Relaxed structures: SnO

A uniaxial stress strained a sheet of SnO along a shortest lattice vector. Positive strain is tensile. The atoms and the rest of the lattice relaxed, so that the only stress is the imposed one.

A sheet of SnO, relaxed in r2SCAN (VASP):
4
Lattice="3.777 0 0 0 3.777 0 0 0 15.3197" pbc="T T F"
Sn 1.889 0 6.483
O 0 0 7.66
O 1.889 1.889 7.66
Sn 0 1.889 8.837

A sheet of SnO, -1% uniaxial strain along a shortest lattice vector, relaxed in r2SCAN (VASP):
4
Lattice="3.7394 0 0 0 3.8143 0 0 0 15.3197" pbc="T T F"
Sn 1.87 0 6.483
O 1.87 1.907 7.64
O 0 0 7.68
Sn 0 1.907 8.837

A sheet of SnO, -1% uniaxial strain along a shortest lattice vector, relaxed in PBEsol (Quantum ESPRESSO):
4
Lattice="3.7414 0 0 0 3.8172 0 0 0 15.3197" pbc="T T F"
Sn 1.871 0 6.484
O 1.871 1.909 7.639
O 0 0 7.681
Sn 0 1.909 8.836

A sheet of SnO, -0.5% uniaxial strain along a shortest lattice vector, relaxed in r2SCAN (VASP):
4
Lattice="3.7583 0 0 0 3.7966 0 0 0 15.3197" pbc="T T F"
Sn 1.879 0 6.483
O 1.879 1.898 7.65
O 0 0 7.67
Sn 0 1.898 8.837

A sheet of SnO, -0.5% uniaxial strain along a shortest lattice vector, relaxed in PBEsol (Quantum ESPRESSO):
4
Lattice="3.7603 0 0 0 3.8007 0 0 0 15.3197" pbc="T T F"
Sn 1.88 0 6.484
O 1.88 1.9 7.649
O 0 0 7.671
Sn 0 1.9 8.835

A sheet of SnO, +0.5% uniaxial strain along a shortest lattice vector, relaxed in r2SCAN (VASP):
4
Lattice="3.796 0 0 0 3.7599 0 0 0 15.3197" pbc="T T F"
Sn 1.898 0 6.483
O 0 0 7.651
O 1.898 1.88 7.669
Sn 0 1.88 8.837

A sheet of SnO, +0.5% uniaxial strain along a shortest lattice vector, relaxed in PBEsol (Quantum ESPRESSO):
4
Lattice="3.7981 0 0 0 3.7598 0 0 0 15.3197" pbc="T T F"
Sn 1.899 0 6.484
O 0 0 7.649
O 1.899 1.88 7.671
Sn 0 1.88 8.836

A sheet of SnO, +1% uniaxial strain along a shortest lattice vector, relaxed in r2SCAN (VASP):
4
Lattice="3.8149 0 0 0 3.7396 0 0 0 15.3197" pbc="T T F"
Sn 1.907 0 6.483
O 0 0 7.64
O 1.907 1.87 7.68
Sn 0 1.87 8.837

A sheet of SnO, +1% uniaxial strain along a shortest lattice vector, relaxed in MS2 (GPAW):
4
Lattice="3.796 0 0 0 3.7199 0 0 0 15.3197" pbc="T T F"
Sn 1.898 0 6.484
O 0 0 7.64
O 1.898 1.86 7.68
Sn 0 1.86 8.836

A sheet of SnO, +1% uniaxial strain along a shortest lattice vector, other dimensions held, relaxed in r2SCAN (VASP):
4
Lattice="3.8149 0 0 0 3.7771 0 0 0 15.3197" pbc="T T F"
Sn 1.907 0 6.489
O 0 0 7.65
O 1.907 1.889 7.669
Sn 0 1.889 8.831

A sheet of SnO, +1% uniaxial strain along a shortest lattice vector, other dimensions held, relaxed in PBEsol (Quantum ESPRESSO):
4
Lattice="3.817 0 0 0 3.7792 0 0 0 15.3197" pbc="T T F"
Sn 1.909 0 6.49
O 0 0 7.649
O 1.909 1.89 7.67
Sn 0 1.89 8.83
